Relaxed structures: Al2TaNbO8

The amount of N in Al2TaNbO8 was varied, by putting it in place of one O atom (site 8 of 8) in cells of 36, 24 and 12 atoms. In each cell the atoms and the lattice relaxed.

Al2TaNbO8 (Cm), relaxed in HSE06:
{"group": "Cm", "cell": {"a": 12.117, "b": 3.771, "c": 6.447, "beta": 107.65}, "sites": [["Al", "2a", 0.2013, 0, 0.823], ["Al", "2a", 0.2985, 0.5, 0.1796], ["Nb", "2a", 0.1053, 0, 0.2354], ["O", "2a", 0.0573, 0, 0.8625], ["O", "2a", 0.1408, 0, 0.5243], ["O", "2a", 0.1419, 0.5, 0.2039], ["O", "2a", 0.2381, 0.5, 0.8576], ["O", "2a", 0.2621, 0, 0.1415], ["O", "2a", 0.358, 0, 0.7964], ["O", "2a", 0.3591, 0.5, 0.4743], ["O", "2a", 0.443, 0.5, 0.135], ["Ta", "2a", 0.3947, 0.5, 0.7665]]}

N substituting for O (site 8 of 8) in Al2TaNbO8 (Cm), 4.17% N, spin-polarized, relaxed in HSE06:
36
Lattice="-1.9656 -3.7795 6.1721 4.0754 1.8942 6.1667 -6.0417 5.6743 0.0111" pbc="T T T"
O -4.783 3.76 1.27
Nb -5.232 5.675 1.529
O -2.621 -0.003 2.926
O -2.65 3.775 2.923
O 0.668 -0.005 3.283
Ta -2.777 -0.004 4.724
Ta -2.788 3.79 4.721
O -3.282 1.891 4.886
O -3.26 5.682 4.919
Al -5.195 1.892 5
Al 0.82 0.01 5.102
Al 0.816 3.775 5.062
O -4.855 0.006 5.279
O -1.005 0.01 5.332
O 1.204 1.893 5.284
O -4.855 3.779 5.283
O -1.007 3.769 5.313
O -6.984 1.902 5.385
O -2.931 -0.007 6.995
O 0.931 0.001 7.038
O 3.124 1.903 6.974
O -2.931 3.792 6.983
O 0.922 3.786 7.023
N -5.112 1.901 7.181
Al -4.775 -0.031 7.269
Al 1.296 1.898 7.275
Al -4.765 3.819 7.308
O -0.64 1.892 7.413
O -0.695 -1.862 7.464
Nb -1.175 0.01 7.629
Nb -1.17 3.778 7.596
O -4.573 3.81 9.138
O -1.309 0.03 9.406
O -1.321 3.763 9.374
Ta 1.332 -1.883 10.932
O 0.804 0.004 11.079

N substituting for O (site 8 of 8) in Al2TaNbO8 (Cm), 4.17% N, spin-polarized, relaxed in PBEsol:
36
Lattice="-1.9759 -3.7868 6.1774 4.0804 1.8983 6.167 -6.0564 5.6852 0.0164" pbc="T T T"
O -4.8 3.765 1.269
Nb -5.235 5.686 1.525
O -2.626 -0.005 2.931
O -2.666 3.797 2.924
O 0.674 0.002 3.288
Ta -2.791 -0.004 4.736
Ta -2.8 3.799 4.736
O -3.282 1.897 4.894
O -3.271 5.694 4.934
Al -5.202 1.896 5.038
Al 0.82 0.011 5.107
Al 0.816 3.783 5.067
O -4.874 -0.002 5.277
O -1.012 0.009 5.338
O 1.198 1.898 5.285
O -4.874 3.795 5.284
O -1.014 3.779 5.32
O -7.008 1.905 5.386
O -2.952 0.005 6.999
O 0.935 0.001 7.047
O 3.128 1.907 6.973
O -2.95 3.787 6.992
O 0.926 3.794 7.034
N -5.141 1.903 7.154
Al -4.802 -0.024 7.273
Al 1.295 1.902 7.28
Al -4.791 3.818 7.31
O -0.643 1.896 7.414
O -0.707 -1.864 7.456
Nb -1.183 0.013 7.626
Nb -1.178 3.782 7.607
O -4.604 3.805 9.143
O -1.319 0.026 9.416
O -1.323 3.771 9.397
Ta 1.322 -1.887 10.944
O 0.801 0.001 11.089

N substituting for O (site 8 of 8) in Al2TaNbO8 (Cm), 4.17% N, spin-polarized, relaxed in r2SCAN:
36
Lattice="-1.9736 -3.7827 6.1901 4.0741 1.8962 6.1793 -6.0482 5.6793 0.017" pbc="T T T"
O -4.787 3.762 1.272
Nb -5.238 5.68 1.541
O -2.626 -0.004 2.932
O -2.659 3.782 2.927
O 0.666 -0.003 3.301
Ta -2.783 -0.004 4.735
Ta -2.794 3.794 4.733
O -3.285 1.893 4.903
O -3.267 5.687 4.938
Al -5.202 1.894 5.032
Al 0.818 0.011 5.119
Al 0.814 3.778 5.08
O -4.871 0.004 5.295
O -1.01 0.01 5.345
O 1.194 1.895 5.296
O -4.87 3.785 5.3
O -1.012 3.773 5.327
O -6.997 1.904 5.4
O -2.95 -0.003 7.016
O 3.117 1.905 6.988
O -2.949 3.792 7.006
O 0.926 3.789 7.042
O 0.936 0.002 7.055
N -5.121 1.903 7.193
Al -4.791 -0.03 7.289
Al 1.292 1.9 7.291
Al -4.78 3.822 7.329
O -0.642 1.894 7.43
O -0.7 -1.862 7.478
Nb -1.183 3.78 7.625
Nb -1.187 0.012 7.654
O -4.591 3.812 9.16
O -1.32 0.03 9.443
O -1.33 3.766 9.415
Ta 1.324 -1.884 10.956
O 0.796 0.004 11.11

N substituting for O (site 8 of 8) in Al2TaNbO8 (Cm), 6.25% N, spin-polarized, relaxed in HSE06:
24
Lattice="6.0323 -1.8938 -0.0153 -1.9687 3.7912 6.1933 -1.969 -3.7848 6.1893" pbc="T T T"
O 5.085 -1.928 0.78
Nb 0.808 -0.003 1.512
O 3.406 -1.913 2.917
O 0.651 -0.005 3.278
Ta 3.243 -1.887 4.716
O 2.769 -3.79 4.9
O 2.76 0.007 4.896
Al 0.848 -3.791 4.999
Al 0.808 0.004 5.095
O 1.18 -1.902 5.277
O -1.016 0.005 5.339
O 1.192 1.904 5.283
O 3.086 -1.854 6.988
O 0.912 0.001 7.036
N 0.933 -3.779 7.191
Al 1.257 -1.858 7.309
Al 1.277 1.867 7.282
O -0.709 -1.872 7.461
O -0.692 1.88 7.454
Nb -1.194 0.01 7.625
O 1.448 -1.865 9.143
O -1.329 0.009 9.404
Ta 1.322 -1.892 10.951
O -2.911 0.003 11.574

N substituting for O (site 8 of 8) in Al2TaNbO8 (Cm), 6.25% N, spin-polarized, relaxed in PBEsol:
24
Lattice="6.0445 -1.899 -0.0203 -1.9784 3.8 6.1933 -1.9786 -3.7966 6.1911" pbc="T T T"
O 5.09 -1.92 0.775
Nb 0.816 -0.004 1.501
O 3.406 -1.905 2.912
O 0.659 -0.006 3.281
Ta 3.245 -1.892 4.722
O 2.783 -3.801 4.896
O 2.771 0.005 4.905
Al 0.857 -3.8 5.035
Al 0.808 0.002 5.098
O 1.175 -1.897 5.27
O -1.021 0.006 5.342
O 1.189 1.898 5.271
O 3.08 -1.874 6.985
O 0.914 0 7.044
N 0.918 -3.793 7.148
Al 1.244 -1.874 7.299
Al 1.264 1.878 7.276
O -0.707 1.883 7.445
O -0.719 -1.879 7.454
Nb -1.201 0.006 7.631
O 1.433 -1.888 9.134
O -1.331 0.009 9.422
Ta 1.309 -1.901 10.954
O -2.931 -0.001 11.57

N substituting for O (site 8 of 8) in Al2TaNbO8 (Cm), 6.25% N, spin-polarized, relaxed in r2SCAN:
24
Lattice="6.038 -1.896 -0.0211 -1.9766 3.7951 6.2096 -1.977 -3.7898 6.2062" pbc="T T T"
O 5.083 -1.928 0.776
Nb 0.808 -0.004 1.518
O 3.405 -1.913 2.915
O 0.649 -0.005 3.296
Ta 3.244 -1.89 4.721
O 2.772 -3.794 4.911
O 2.762 0.006 4.908
Al 0.849 -3.795 5.026
Al 0.805 0.004 5.111
O 1.171 -1.901 5.287
O 1.183 1.903 5.292
O -1.021 0.005 5.351
O 3.073 -1.859 7.002
O 0.915 0 7.052
N 0.931 -3.785 7.193
Al 1.247 -1.862 7.321
Al 1.269 1.869 7.295
O -0.714 -1.874 7.473
O -0.698 1.881 7.466
Nb -1.207 0.009 7.652
O 1.435 -1.871 9.157
O -1.338 0.008 9.443
Ta 1.314 -1.896 10.972
O -2.925 0.002 11.599

N substituting for O (site 8 of 8) in Al2TaNbO8 (Cm), 12.5% N, spin-polarized, relaxed in HSE06:
12
Lattice="0 -3.8276 0 -5.977 -1.9138 0.0524 1.9896 0 -6.2282" pbc="T T T"
O 1.004 -3.828 -5.422
N -1.133 -1.914 -5.283
Al -0.837 -3.828 -5.102
O -2.795 -3.828 -4.892
Nb -3.239 -1.914 -4.668
O -0.62 -3.828 -3.253
O -3.388 -1.914 -2.903
Ta -0.763 -3.828 -1.446
O -1.227 -1.914 -1.288
Al -3.147 -1.914 -1.114
O -2.822 -3.828 -0.938
O -4.957 -1.914 -0.744

N substituting for O (site 8 of 8) in Al2TaNbO8 (Cm), 12.5% N, spin-polarized, relaxed in PBEsol:
12
Lattice="0 -3.8326 0 -5.994 -1.9163 0.0485 1.9912 0 -6.2289" pbc="T T T"
O 1.004 -3.833 -5.431
N -1.146 -1.916 -5.29
Al -0.843 -3.833 -5.102
O -2.815 -3.833 -4.907
Nb -3.236 -1.916 -4.678
O -0.632 -3.833 -3.256
O -3.384 -1.916 -2.898
Ta -0.773 -3.833 -1.434
O -1.225 -1.916 -1.284
Al -3.156 -1.916 -1.097
O -2.835 -3.833 -0.944
O -4.975 -1.916 -0.761

N substituting for O (site 8 of 8) in Al2TaNbO8 (Cm), 12.5% N, spin-polarized, relaxed in r2SCAN:
12
Lattice="0 -3.8313 0 -5.9821 -1.9157 0.0549 1.9937 0 -6.245" pbc="T T T"
O 1.001 -3.831 -5.437
N -1.125 -1.916 -5.299
Al -0.836 -3.831 -5.115
O -2.794 -3.831 -4.912
Nb -3.238 -1.916 -4.675
O -0.623 -3.831 -3.266
O -3.387 -1.916 -2.898
Ta -0.764 -3.831 -1.452
O -1.225 -1.916 -1.288
Al -3.149 -1.916 -1.105
O -2.83 -3.831 -0.942
O -4.961 -1.916 -0.752
